Relaxed structures: ZnMn2Se4

In ZnMn2Se4, every Mn atom was replaced by V, Fe or Co. Each began in the structure of ZnMn2Se4, and the atoms and the lattice relaxed within its symmetry.

ZnCo2Se4 (Fd-3m), held on the lattice of ZnMn2Se4, relaxed in PBE (VASP):
{"group": "Fd-3m", "origin": 2, "cell": {"a": 10.686}, "sites": [["Co", "16c", 0, 0, 0], ["Se", "32e", 0.0184, 0.0184, 0.2316], ["Zn", "8b", 0.125, 0.125, 0.625]]}
